Crystal record: ScY6Li (P-6m2)

This crystal was modelled from MgY6Ag (P-6m2; itself made from La3Ag by substitution) by replacing Mg by Ca, then replacing Ag by Li, then replacing Ca by Sc.

The geometry is from PBE (420 eV cutoff) under symmetry constraints. Values from the machine-learned potential PET-MAD-S 1.6 follow a separate relaxation.

Computing times, on virtual CPUs of a shared Intel Xeon (Granite Rapids) server
Method | k-points | One run
PBE | 6×6×6 | 24 s on 1 CPU
r2SCAN | 6×6×6 | 56 s on 1 CPU
PET-MAD-S 1.6 | n/a | under 1 s on 1 CPU
One run is the wall time to compute the 8-atom cell from scratch, at fixed geometry with those k-points, plus any analysis of its bands, orbitals and charges, which differs between methods.

The density of states is a broadened average over interpolated bands, and can be 20% or more from the value at the Fermi level itself.

data_ScY6Li
_symmetry_space_group_name_H-M 'P-6m2'
_symmetry_Int_Tables_number 187
_cell_length_a 7.075
_cell_length_b 7.075
_cell_length_c 5.581
_cell_angle_alpha 90
_cell_angle_beta 90
_cell_angle_gamma 120
loop_
_atom_site_label
_atom_site_fract_x
_atom_site_fract_y
_atom_site_fract_z
Sc1 0.6667 0.3333 0
Y1 0.3425 0.1712 0.5
Y2 0.1678 0.3356 0
Li1 0.3333 0.6667 0.5

At 0 K, PBE finds it unstable, with imaginary vibration at the zone centre (down to 26i cm⁻¹). In PBE it is unstable against its elements.

Property | PBE | PET-MAD-S 1.6
Formation energy (eV/atom) | 0.096 | 0.096
Volume per atom (Å³) | 30.25 | 30.52
Bulk modulus (GPa) | 38 | 33
Density of states at E_F (states/eV per atom) | 1.84 | n/a
Shear modulus (GPa) | 16 | 15
Highest phonon at Γ (cm⁻¹) | 265 | 255

It has no band gap in PBE, and the states at the Fermi level are mainly Y d and Y p.